Relaxed structures: GaAlN2

Hydrostatic pressure was applied to GaAlN2. The atoms and the lattice relaxed at each pressure.

GaAlN2 (R3m), at 1.5 GPa, relaxed in PBEsol (VASP):
{"group": "R3m", "cell": {"a": 3.13, "c": 15.327}, "sites": [["Al", "3a", 0, 0, 0.4997], ["Ga", "3a", 0, 0, 0.0002], ["N", "3a", 0, 0, 0.1275], ["N", "3a", 0, 0, 0.6226]]}

GaAlN2 (R3m), at 3 GPa, relaxed in PBEsol (VASP):
{"group": "R3m", "cell": {"a": 3.123, "c": 15.289}, "sites": [["Al", "3a", 0, 0, 0.4997], ["Ga", "3a", 0, 0, 0.0002], ["N", "3a", 0, 0, 0.1275], ["N", "3a", 0, 0, 0.6226]]}

GaAlN2 (R3m), at 4.5 GPa, relaxed in PBEsol (VASP):
{"group": "R3m", "cell": {"a": 3.115, "c": 15.253}, "sites": [["Al", "3a", 0, 0, 0.4997], ["Ga", "3a", 0, 0, 0.0002], ["N", "3a", 0, 0, 0.1275], ["N", "3a", 0, 0, 0.6226]]}
